Relaxed structures: Li2ScMnSe4

In Li2ScMnSe4, a fraction x of the Li atoms was replaced by Na. Every composition used one cell of 8 atoms with 2 of these sites, and the atoms and the lattice relaxed.

Li2ScMnSe4 (P2/m), spin-polarized, relaxed in HSE06:
{"group": "P2/m", "cell": {"a": 6.521, "b": 3.821, "c": 6.719, "beta": 108.48}, "sites": [["Li", "1a", 0, 0, 0], ["Li", "1e", 0.5, 0.5, 0], ["Mn", "1f", 0, 0.5, 0.5], ["Sc", "1g", 0.5, 0, 0.5], ["Se", "2m", 0.2445, 0, 0.7417], ["Se", "2n", 0.2432, 0.5, 0.2639]]}

NaLiScMnSe4 (P2/m), spin-polarized, relaxed in PBEsol:
{"group": "P2/m", "cell": {"a": 6.505, "b": 3.792, "c": 7.007, "beta": 108.24}, "sites": [["Li", "1e", 0.5, 0.5, 0], ["Mn", "1f", 0, 0.5, 0.5], ["Na", "1a", 0, 0, 0], ["Sc", "1g", 0.5, 0, 0.5], ["Se", "2m", 0.2371, 0, 0.7221], ["Se", "2n", 0.2499, 0.5, 0.2793]]}

NaLiScMnSe4 (P2/m), spin-polarized, relaxed in HSE06:
{"group": "P2/m", "cell": {"a": 6.606, "b": 3.866, "c": 7.067, "beta": 108.32}, "sites": [["Li", "1e", 0.5, 0.5, 0], ["Mn", "1f", 0, 0.5, 0.5], ["Na", "1a", 0, 0, 0], ["Sc", "1g", 0.5, 0, 0.5], ["Se", "2m", 0.2487, 0, 0.73], ["Se", "2n", 0.2514, 0.5, 0.2809]]}

Na2ScMnSe4 (P2/m), spin-polarized, relaxed in PBEsol:
{"group": "P2/m", "cell": {"a": 6.545, "b": 3.823, "c": 7.223, "beta": 107.56}, "sites": [["Mn", "1f", 0, 0.5, 0.5], ["Na", "1a", 0, 0, 0], ["Na", "1e", 0.5, 0.5, 0], ["Sc", "1g", 0.5, 0, 0.5], ["Se", "2m", 0.2271, 0, 0.7088], ["Se", "2n", 0.2495, 0.5, 0.2868]]}

Na2ScMnSe4 (P2/m), spin-polarized, relaxed in HSE06:
{"group": "P2/m", "cell": {"a": 6.641, "b": 3.906, "c": 7.262, "beta": 107.3}, "sites": [["Mn", "1f", 0, 0.5, 0.5], ["Na", "1a", 0, 0, 0], ["Na", "1e", 0.5, 0.5, 0], ["Sc", "1g", 0.5, 0, 0.5], ["Se", "2m", 0.2369, 0, 0.7159], ["Se", "2n", 0.2515, 0.5, 0.2887]]}
